Relaxed structures: Cu2CdGeSTe3

In Cu2CdGeSTe3, a fraction x of the Cu atoms was replaced by Ag. Every composition used one cell of 16 atoms with 4 of these sites, and the atoms and the lattice relaxed.

Cu2CdGeSTe3 (Cm), relaxed in PBEsol (VASP):
{"group": "Cm", "cell": {"a": 8.435, "b": 8.449, "c": 7.072, "beta": 125.63}, "sites": [["Cd", "2a", 0.0276, 0.5, 0.5411], ["Cu", "4b", 0.0026, 0.2239, 0.9985], ["Ge", "2a", 0.4921, 0.5, 0.5324], ["S", "2a", 0.4029, 0.5, 0.7862], ["Te", "2a", 0.3776, 0, 0.8099], ["Te", "4b", 0.3704, 0.261, 0.2434]]}

Cu3AgCd2Ge2S2Te6 (P1), relaxed in PBEsol (VASP):
16
Lattice="0.0932 -4.2865 5.8101 0.1133 4.2602 5.7905 -8.4963 -0.02 0.004" pbc="T T T"
S -0.046 0.008 1.22
Te -3.959 0.094 1.161
Cd -6.373 -0.06 2.649
Ge -1.826 0.009 2.71
Te -1.956 2.041 4.335
Te -6.421 2.197 4.304
Te -6.282 -2.272 4.387
Te -2.027 -2.025 4.386
Cu 0.078 -2.368 5.805
Cu -4.175 -1.937 5.78
Ag -4.224 1.887 5.825
Cu 0.057 2.354 5.842
Te -8.139 -0.02 6.88
S -4.207 -0.169 7.165
Ge -6.055 -0.056 8.519
Cd -1.989 -0.002 8.486

Cu3AgCd2Ge2S2Te6 (P1), relaxed in r2SCAN (VASP):
16
Lattice="0.0938 -4.3293 5.8693 0.1158 4.2922 5.8418 -8.5628 -0.0219 0.0029" pbc="T T T"
S -0.079 0.01 1.246
Te -3.99 0.095 1.197
Cd -6.441 -0.059 2.682
Ge -1.856 0.012 2.73
Te -6.451 2.232 4.331
Te -6.319 -2.311 4.407
Te -2.031 -2.025 4.406
Te -1.946 2.043 4.352
Cu -4.193 -1.973 5.83
Cu 0.093 -2.388 5.856
Ag -4.23 1.889 5.881
Cu 0.077 2.371 5.89
Te -8.202 -0.023 6.969
S -4.274 -0.196 7.255
Ge -6.118 -0.071 8.599
Cd -2.023 -0.011 8.573

CuAgCdGeSTe3 (P1), relaxed in HSE06 (VASP):
16
Lattice="0.0979 -4.3991 5.9875 0.1278 4.3358 5.9401 -8.6104 -0.0301 -0.0078" pbc="T T T"
Te -4.016 0.091 1.208
S -0.113 -0.132 1.427
Cd -6.451 -0.048 2.758
Ge -1.93 -0.027 2.787
Te -6.248 -2.355 4.399
Te -2.161 -2.06 4.391
Te -1.928 2.027 4.379
Te -6.451 2.292 4.363
Ag -4.211 1.909 5.94
Ag 0.079 -2.443 5.968
Cu -4.213 -2.003 5.991
Cu 0.107 2.38 5.971
Te -8.208 0.044 7.168
S -4.305 -0.178 7.387
Ge -6.122 -0.074 8.747
Cd -2.033 -0.065 8.726

CuAgCdGeSTe3 (P1), relaxed in PBEsol (VASP):
16
Lattice="0.0864 -4.3612 5.865 0.1214 4.2988 5.8188 -8.5607 -0.0349 0.0042" pbc="T T T"
Te -3.994 0.097 1.144
S -0.054 -0.133 1.348
Cd -6.385 -0.061 2.694
Ge -1.885 -0.029 2.735
Te -2.185 -2.076 4.339
Te -1.953 2.033 4.348
Te -6.448 2.237 4.318
Te -6.251 -2.314 4.373
Ag -4.235 1.897 5.847
Cu 0.071 2.363 5.847
Ag 0.027 -2.415 5.868
Cu -4.227 -1.984 5.872
Te -8.17 0.048 6.988
S -4.231 -0.181 7.192
Cd -2.001 -0.075 8.534
Ge -6.062 -0.077 8.579

CuAgCdGeSTe3 (P1), relaxed in r2SCAN (VASP):
16
Lattice="0.0851 -4.4065 5.9373 0.1241 4.3268 5.8782 -8.6308 -0.0389 0.0045" pbc="T T T"
Te -4.024 0.1 1.181
S -0.088 -0.154 1.387
Cd -6.452 -0.059 2.733
Ge -1.915 -0.032 2.762
Te -6.487 2.274 4.347
Te -6.286 -2.352 4.399
Te -2.191 -2.073 4.374
Te -1.951 2.034 4.367
Ag 0.045 -2.453 5.938
Cu -4.251 -2.02 5.932
Ag -4.251 1.894 5.911
Cu 0.084 2.366 5.9
Te -8.235 0.041 7.091
S -4.298 -0.213 7.297
Cd -2.032 -0.08 8.638
Ge -6.126 -0.091 8.672

CuAg3Cd2Ge2S2Te6 (P1), relaxed in PBEsol (VASP):
16
Lattice="0.0988 -4.3736 5.9664 0.1147 4.3391 5.9409 -8.5807 -0.0159 0.0005" pbc="T T T"
Te -3.957 -0.01 1.218
S -0.028 -0.146 1.348
Cd -6.378 0 2.725
Ge -1.833 -0.044 2.776
Te -6.438 -2.283 4.367
Te -2.128 -2.082 4.366
Te -1.925 2.025 4.412
Te -6.451 2.29 4.386
Ag -4.227 1.906 5.891
Ag -0.027 -2.413 6.045
Ag -4.323 -1.967 5.999
Cu 0.092 2.385 5.952
Te -8.179 0.075 7.101
S -4.23 -0.01 7.464
Cd -1.945 -0.063 8.73
Ge -6.106 -0.01 8.751

CuAg3Cd2Ge2S2Te6 (P1), relaxed in r2SCAN (VASP):
16
Lattice="0.0967 -4.4127 6.0627 0.1169 4.3674 6.029 -8.6452 -0.0201 0.0016" pbc="T T T"
Te -3.991 -0.012 1.267
S -0.066 -0.169 1.392
Ge -1.865 -0.055 2.812
Cd -6.447 -0.009 2.775
Te -6.468 -2.32 4.419
Te -2.113 -2.081 4.418
Te -1.925 2.019 4.443
Te -6.491 2.324 4.424
Ag -4.245 1.908 5.968
Cu 0.106 2.391 6.024
Ag -4.33 -1.984 6.084
Ag 0 -2.44 6.157
Te -8.243 0.074 7.242
S -4.299 -0.017 7.614
Cd -1.98 -0.065 8.876
Ge -6.171 -0.013 8.886

Ag2CdGeSTe3 (Cm), relaxed in HSE06 (VASP):
{"group": "Cm", "cell": {"a": 8.632, "b": 8.827, "c": 7.536, "beta": 123.83}, "sites": [["Ag", "4b", 0.0026, 0.2242, 0.9996], ["Cd", "2a", 0.0208, 0.5, 0.5337], ["Ge", "2a", 0.4967, 0.5, 0.532], ["S", "2a", 0.3889, 0.5, 0.7449], ["Te", "2a", 0.361, 0, 0.7849], ["Te", "4b", 0.3869, 0.2671, 0.2793]]}

Ag2CdGeSTe3 (Cm), relaxed in PBEsol (VASP):
{"group": "Cm", "cell": {"a": 8.593, "b": 8.779, "c": 7.383, "beta": 124.61}, "sites": [["Ag", "4b", 0.009, 0.2235, 0.997], ["Cd", "2a", 0.0133, 0.5, 0.5363], ["Ge", "2a", 0.4906, 0.5, 0.5316], ["S", "2a", 0.3832, 0.5, 0.7517], ["Te", "2a", 0.3631, 0, 0.7965], ["Te", "4b", 0.389, 0.2642, 0.2716]]}

Ag2CdGeSTe3 (Cm), relaxed in r2SCAN (VASP):
{"group": "Cm", "cell": {"a": 8.645, "b": 8.833, "c": 7.499, "beta": 124.22}, "sites": [["Ag", "4b", 0.0079, 0.2227, 0.9981], ["Cd", "2a", 0.0143, 0.5, 0.5351], ["Ge", "2a", 0.4927, 0.5, 0.532], ["S", "2a", 0.384, 0.5, 0.7457], ["Te", "2a", 0.3604, 0, 0.7914], ["Te", "4b", 0.3895, 0.2663, 0.2764]]}
